Relaxed structures: In7AlP4As4

In In7AlP4As4, one P atom in 12 (site 2 of 4) was replaced by Se or Sb. All runs used one cell of 48 atoms, in which the atoms and the lattice relaxed.

In7AlP4As4 (Cm), relaxed in r2SCAN:
{"group": "Cm", "cell": {"a": 7.288, "b": 4.208, "c": 27.611, "beta": 95.04}, "sites": [["Al", "2a", 0.1269, 0, 0.3809], ["As", "2a", 0.0311, 0, 0.0935], ["As", "2a", 0.28, 0, 0.8399], ["As", "2a", 0.2848, 0.5, 0.3545], ["As", "2a", 0.4079, 0, 0.2236], ["In", "2a", 0.1248, 0.5, 0.8743], ["In", "2a", 0.248, 0, 0.7441], ["In", "2a", 0.2527, 0.5, 0.2581], ["In", "2a", 0.3735, 0.5, 0.6206], ["In", "2a", 0.3759, 0, 0.1279], ["In", "2a", 0.4991, 0, 0.4973], ["In", "2a", 0.4992, 0.5, 0.9976], ["P", "2a", 0.0301, 0.5, 0.5902], ["P", "2a", 0.1556, 0, 0.4668], ["P", "2a", 0.1557, 0.5, 0.9672], ["P", "2a", 0.4045, 0.5, 0.7137]]}

In7AlP4As4 (Cm), relaxed in PBEsol:
{"group": "Cm", "cell": {"a": 7.26, "b": 4.192, "c": 27.49, "beta": 95.04}, "sites": [["Al", "2a", 0.373, 0.5, 0.6191], ["As", "2a", 0.0921, 0.5, 0.7764], ["As", "2a", 0.2151, 0, 0.6454], ["As", "2a", 0.2201, 0.5, 0.1603], ["As", "2a", 0.4689, 0.5, 0.9066], ["In", "2a", 0.0008, 0.5, 0.5026], ["In", "2a", 0.0009, 0, 0.0026], ["In", "2a", 0.1241, 0.5, 0.8722], ["In", "2a", 0.1265, 0, 0.3794], ["In", "2a", 0.2472, 0, 0.7418], ["In", "2a", 0.2521, 0.5, 0.2561], ["In", "2a", 0.3752, 0, 0.1257], ["P", "2a", 0.0955, 0, 0.2864], ["P", "2a", 0.3443, 0.5, 0.5329], ["P", "2a", 0.3443, 0, 0.0329], ["P", "2a", 0.4699, 0, 0.4097]]}

In7AlP4As4 (Cm), relaxed in r2SCAN+rVV10+SOC:
{"group": "Cm", "cell": {"a": 7.259, "b": 4.191, "c": 27.502, "beta": 95.04}, "sites": [["Al", "2a", 0.3731, 0.5, 0.6193], ["As", "2a", 0.0922, 0.5, 0.7765], ["As", "2a", 0.2152, 0, 0.6456], ["As", "2a", 0.22, 0.5, 0.1601], ["As", "2a", 0.4689, 0.5, 0.9066], ["In", "2a", 0.0008, 0, 0.0024], ["In", "2a", 0.0009, 0.5, 0.5027], ["In", "2a", 0.1241, 0.5, 0.8721], ["In", "2a", 0.1264, 0, 0.3793], ["In", "2a", 0.2473, 0, 0.7419], ["In", "2a", 0.252, 0.5, 0.2559], ["In", "2a", 0.3752, 0, 0.1257], ["P", "2a", 0.0955, 0, 0.2863], ["P", "2a", 0.3443, 0, 0.0328], ["P", "2a", 0.3444, 0.5, 0.5332], ["P", "2a", 0.4699, 0, 0.4097]]}

Se substituting for P (site 2 of 4) in In7AlP4As4 (Cm), 1 in 12, relaxed in r2SCAN:
48
Lattice="0.0022 -7.3322 0.0011 -6.3531 3.668 -0.0023 2.1102 -1.2183 -27.5094" pbc="T T T"
As -0.003 -4.884 -24.93
As -2.122 -1.219 -24.931
As -4.241 2.449 -24.932
In -4.24 -2.439 -24
In -0.005 -2.441 -23.999
In -2.124 1.226 -24.004
As -4.24 -2.44 -21.358
As -0.005 -2.441 -21.357
As -2.123 1.226 -21.363
In -2.122 -3.664 -20.43
In -4.239 0.006 -20.431
In -0.008 0.005 -20.429
As -2.121 -3.667 -17.767
As -4.235 0.006 -17.768
As -0.009 0.005 -17.766
Al 0 -4.883 -17.059
Al -2.122 -1.223 -17.06
Al -4.245 2.451 -17.063
P 0.01 -4.878 -14.682
P -2.122 -1.234 -14.684
P -4.255 2.457 -14.687
In -2.125 1.227 -14.003
In -4.239 -2.44 -13.878
In -0.004 -2.441 -13.877
P -4.238 -2.442 -11.303
P -0.002 -2.441 -11.302
Se -2.125 1.227 -11.274
In -2.121 -3.52 -10.371
In -4.363 -0.068 -10.372
In 0.115 -0.066 -10.371
P -2.117 -3.668 -7.839
P -4.233 0.003 -7.84
P -0.004 0.002 -7.838
In 0.005 -4.884 -7.016
In -2.119 -1.227 -7.017
In -4.242 2.449 -7.019
As 0 -4.89 -4.384
As -2.116 -1.219 -4.385
As -4.233 2.444 -4.386
In -4.234 -2.443 -3.447
In 0.001 -2.444 -3.446
In -2.118 1.223 -3.439
P -4.233 -2.444 -0.892
P 0.003 -2.444 -0.891
P -2.116 1.222 -0.884
In -2.115 -3.664 -0.062
In -4.235 0 -0.063
In 0.001 -0.001 -0.062

Se substituting for P (site 2 of 4) in In7AlP4As4 (Cm), 1 in 12, relaxed in PBEsol:
48
Lattice="0.0029 -7.3022 0.0016 -6.3283 3.6536 -0.0033 2.0987 -1.2117 -27.3928" pbc="T T T"
As -0.005 -4.863 -24.829
As -2.117 -1.213 -24.83
As -4.228 2.441 -24.831
In -4.226 -2.427 -23.899
In -0.008 -2.429 -23.898
In -2.119 1.223 -23.904
As -4.225 -2.428 -21.269
As -0.006 -2.429 -21.267
As -2.117 1.222 -21.274
In -2.116 -3.648 -20.341
In -4.224 0.008 -20.343
In -0.011 0.006 -20.34
As -2.114 -3.652 -17.69
As -4.22 0.008 -17.691
As -0.011 0.006 -17.688
Al -0.002 -4.862 -16.989
Al -2.116 -1.216 -16.99
Al -4.23 2.442 -16.994
P 0.009 -4.857 -14.615
P -2.114 -1.228 -14.617
P -4.24 2.448 -14.621
In -2.119 1.223 -13.937
In -4.223 -2.428 -13.817
In -0.006 -2.43 -13.815
P -4.222 -2.432 -11.255
P -0.002 -2.43 -11.254
Se -2.118 1.223 -11.223
In -2.113 -3.506 -10.326
In -4.346 -0.066 -10.328
In 0.11 -0.064 -10.326
P -2.109 -3.654 -7.805
P -4.216 0.005 -7.806
P -0.006 0.003 -7.803
In 0.006 -4.863 -6.99
In -2.111 -1.222 -6.992
In -4.228 2.441 -6.994
As 0 -4.87 -4.367
As -2.108 -1.214 -4.369
As -4.216 2.434 -4.37
In -4.218 -2.432 -3.433
In 0.001 -2.433 -3.431
In -2.111 1.219 -3.424
P -4.216 -2.434 -0.89
P 0.003 -2.434 -0.889
P -2.108 1.217 -0.881
In -2.107 -3.649 -0.067
In -4.219 0 -0.068
In 0.001 0 -0.066

Se substituting for P (site 2 of 4) in In7AlP4As4 (Cm), 1 in 12, relaxed in r2SCAN+rVV10+SOC:
48
Lattice="0.0019 -7.3011 0.0011 -6.3258 3.6522 -0.0022 2.1013 -1.2132 -27.3946" pbc="T T T"
As -0.003 -4.864 -24.827
As -2.113 -1.215 -24.828
As -4.223 2.438 -24.829
In -4.222 -2.429 -23.899
In -0.005 -2.43 -23.898
In -2.114 1.221 -23.904
As -4.222 -2.43 -21.27
As -0.005 -2.43 -21.269
As -2.114 1.22 -21.276
In -2.114 -3.649 -20.344
In -4.221 0.006 -20.346
In -0.008 0.005 -20.343
As -2.112 -3.652 -17.693
As -4.217 0.006 -17.694
As -0.009 0.005 -17.692
Al -0.001 -4.863 -16.992
Al -2.113 -1.217 -16.993
Al -4.226 2.44 -16.996
P 0.009 -4.858 -14.62
P -2.113 -1.228 -14.621
P -4.236 2.446 -14.624
In -2.116 1.221 -13.939
In -4.221 -2.43 -13.817
In -0.004 -2.431 -13.816
P -4.22 -2.432 -11.255
P -0.002 -2.431 -11.254
Se -2.115 1.221 -11.225
In -2.112 -3.505 -10.33
In -4.344 -0.068 -10.331
In 0.114 -0.066 -10.33
P -2.108 -3.653 -7.807
P -4.214 0.003 -7.808
P -0.004 0.002 -7.806
In 0.006 -4.863 -6.987
In -2.109 -1.222 -6.988
In -4.224 2.439 -6.989
As 0 -4.869 -4.365
As -2.107 -1.214 -4.366
As -4.214 2.433 -4.368
In -4.216 -2.433 -3.433
In 0.001 -2.433 -3.431
In -2.109 1.218 -3.424
P -4.215 -2.434 -0.888
P 0.003 -2.434 -0.886
P -2.107 1.217 -0.878
In -2.106 -3.649 -0.061
In -4.217 -0.001 -0.063
In 0.001 -0.001 -0.061

Sb substituting for P (site 2 of 4) in In7AlP4As4 (Cm), 1 in 12, relaxed in r2SCAN:
48
Lattice="-0.0002 -7.3217 0.0003 -6.3404 3.6606 -0.0005 2.1117 -1.2192 -27.6228" pbc="T T T"
As 0 -4.878 -25.038
As -2.116 -1.222 -25.039
As -4.229 2.442 -25.039
In -4.229 -2.44 -24.102
In -0.002 -2.439 -24.101
In -2.115 1.221 -24.111
As -4.229 -2.44 -21.467
As -0.001 -2.439 -21.466
As -2.114 1.221 -21.479
In -2.115 -3.665 -20.533
In -4.224 0.003 -20.533
In -0.005 0.003 -20.532
As -2.115 -3.672 -17.88
As -4.218 0.006 -17.88
As -0.011 0.006 -17.879
Al 0.015 -4.871 -17.16
Al -2.115 -1.239 -17.16
Al -4.244 2.451 -17.161
P 0.022 -4.867 -14.797
P -2.114 -1.247 -14.797
P -4.251 2.454 -14.798
In -2.114 1.221 -14.079
In -4.228 -2.44 -13.912
In -0.001 -2.44 -13.911
P -4.228 -2.44 -11.332
P -0.001 -2.44 -11.331
Sb -2.114 1.221 -11.314
In -2.114 -3.493 -10.395
In -4.373 -0.084 -10.395
In 0.145 -0.084 -10.394
P -2.114 -3.637 -7.839
P -4.248 -0.012 -7.84
P 0.02 -0.011 -7.839
In -0.01 -4.886 -7.01
In -2.114 -1.209 -7.01
In -4.218 2.435 -7.011
As -0.008 -4.886 -4.373
As -2.114 -1.211 -4.373
As -4.219 2.436 -4.374
In -4.227 -2.441 -3.447
In 0 -2.44 -3.446
In -2.114 1.22 -3.421
P -4.227 -2.441 -0.887
P 0 -2.44 -0.887
P -2.114 1.221 -0.869
In -2.113 -3.657 -0.054
In -4.23 -0.003 -0.054
In 0.002 -0.001 -0.054

Sb substituting for P (site 2 of 4) in In7AlP4As4 (Cm), 1 in 12, relaxed in PBEsol:
48
Lattice="-0.0004 -7.2934 0.0004 -6.3156 3.6463 -0.0009 2.1024 -1.2138 -27.4981" pbc="T T T"
As -0.001 -4.858 -24.929
As -2.109 -1.217 -24.929
As -4.214 2.433 -24.93
In -4.214 -2.43 -23.993
In -0.003 -2.429 -23.993
In -2.107 1.217 -24.005
As -4.213 -2.43 -21.368
As -0.002 -2.43 -21.368
As -2.107 1.216 -21.383
In -2.107 -3.651 -20.436
In -4.208 0.003 -20.437
In -0.006 0.004 -20.435
As -2.107 -3.659 -17.795
As -4.201 0.007 -17.795
As -0.013 0.007 -17.794
Al 0.015 -4.851 -17.081
Al -2.107 -1.234 -17.082
Al -4.229 2.442 -17.082
P 0.022 -4.848 -14.721
P -2.107 -1.243 -14.721
P -4.236 2.446 -14.722
In -2.106 1.216 -14.016
In -4.212 -2.431 -13.845
In -0.001 -2.43 -13.844
P -4.212 -2.431 -11.279
P -0.001 -2.43 -11.279
Sb -2.107 1.216 -11.262
In -2.107 -3.477 -10.348
In -4.358 -0.084 -10.348
In 0.145 -0.084 -10.348
P -2.106 -3.623 -7.806
P -4.231 -0.011 -7.806
P 0.019 -0.011 -7.805
In -0.01 -4.867 -6.984
In -2.106 -1.205 -6.984
In -4.202 2.426 -6.985
As -0.009 -4.867 -4.357
As -2.106 -1.205 -4.357
As -4.202 2.426 -4.358
In -4.211 -2.431 -3.433
In 0 -2.431 -3.433
In -2.106 1.216 -3.404
P -4.211 -2.432 -0.886
P 0 -2.431 -0.886
P -2.106 1.216 -0.865
In -2.104 -3.642 -0.059
In -4.214 -0.003 -0.06
In 0.003 -0.001 -0.059

Sb substituting for P (site 2 of 4) in In7AlP4As4 (Cm), 1 in 12, relaxed in r2SCAN+rVV10+SOC:
48
Lattice="-0.0003 -7.2915 0.0003 -6.3142 3.6455 -0.0006 2.1028 -1.2141 -27.5111" pbc="T T T"
As 0 -4.857 -24.938
As -2.108 -1.217 -24.939
As -4.212 2.432 -24.939
In -4.212 -2.43 -24.004
In -0.002 -2.429 -24.004
In -2.106 1.216 -24.015
As -4.211 -2.43 -21.382
As -0.001 -2.429 -21.381
As -2.106 1.216 -21.395
In -2.106 -3.65 -20.451
In -4.207 0.003 -20.451
In -0.005 0.003 -20.449
As -2.106 -3.657 -17.809
As -4.2 0.007 -17.809
As -0.012 0.007 -17.808
Al 0.015 -4.851 -17.094
Al -2.106 -1.234 -17.094
Al -4.227 2.441 -17.095
P 0.023 -4.847 -14.736
P -2.106 -1.242 -14.736
P -4.234 2.445 -14.737
In -2.105 1.216 -14.021
In -4.21 -2.43 -13.854
In -0.001 -2.43 -13.853
P -4.21 -2.43 -11.286
P -0.001 -2.43 -11.286
Sb -2.106 1.216 -11.267
In -2.106 -3.477 -10.351
In -4.356 -0.084 -10.351
In 0.145 -0.084 -10.35
P -2.106 -3.622 -7.806
P -4.231 -0.012 -7.806
P 0.02 -0.011 -7.806
In -0.011 -4.866 -6.981
In -2.105 -1.203 -6.981
In -4.2 2.425 -6.982
As -0.009 -4.866 -4.355
As -2.105 -1.205 -4.355
As -4.201 2.426 -4.356
In -4.21 -2.431 -3.433
In 0 -2.43 -3.433
In -2.105 1.215 -3.405
P -4.21 -2.431 -0.884
P 0 -2.43 -0.884
P -2.105 1.216 -0.863
In -2.104 -3.641 -0.054
In -4.213 -0.003 -0.054
In 0.003 -0.001 -0.054
